Computed properties of In3SeS (P2/m)

In3SeS was modelled from In3Se2 (R-3m) by replacing 50% of the Se by S in an ordered pattern.

r2SCAN: meta-GGA DFT (our DFT code), gave the structure
HSE06: hybrid DFT (our DFT code), relaxed for itself
PBEsol: plane-wave DFT (our DFT code), relaxed for itself
PET-OMAD-S: machine-learned potential, relaxed for itself

Computing times, on virtual CPUs of a shared AMD EPYC server
Method | k-points | One run
r2SCAN (our DFT code) | 11×6×5 | 76 s on 2 CPUs
PBEsol (our DFT code) | 11×6×5 | 91 s on 1 CPU
r2SCAN+SOC (our DFT code) | 11×6×5 | 95 s on 4 CPUs
HSE06 (our DFT code) | 10×6×5 | 71 s on 12 CPUs
HISS (our DFT code) | 10×6×5 | 3.9 min on 12 CPUs
PET-OMAD-S | n/a | under 1 s on 1 CPU
One run is the wall time to compute the 10-atom cell from scratch, at fixed geometry with those k-points, plus any analysis of its bands, orbitals and charges, which differs between methods.

The formation energy's elemental references include the S8 molecule. HSE06 tends to make a metal's bands too wide and its moments too large, so a GGA is often nearer to measurement. The density of states is a broadened average over interpolated bands, and can be 20% or more from the value at the Fermi level itself.

Property | Method and value
Formation energy (eV/atom) | r2SCAN gives −0.492, HSE06 gives −0.414, PBEsol gives −0.381, PET-OMAD-S gives −0.376
Volume per atom (Å³) | r2SCAN gives 25.98, HSE06 gives 26.16, PBEsol gives 24.90, PET-OMAD-S gives 24.66
Bulk modulus (GPa) | PET-OMAD-S gives 42
Density of states within 0.4 eV of E_F (states/eV per atom) | r2SCAN gives 0.20, HSE06 gives 0.16, PBEsol gives 0.26

It has no band gap in r2SCAN. It has none in HSE06 or HISS either. N12 in the program VASP disagrees on the formation energy, giving −0.249 eV/atom.

At 0 K, r2SCAN finds no imaginary vibration at the zone centre. Its r2SCAN energy of mixing from In3Se2 and In3S2 in the R-3m structure is +5 meV/atom.

Monoclinic, P2/m (No. 10), with a = 6.942 Å, b = 4.010 Å, c = 9.616 Å, β = 104.0°
Se 2n (0.091, 1/2, 0.776)
S 2m (0.409, 0, 0.227)
In 1a (0, 0, 0), 1e (1/2, 1/2, 0), 2m (0.213, 0, 0.613), 2n (0.304, 1/2, 0.380)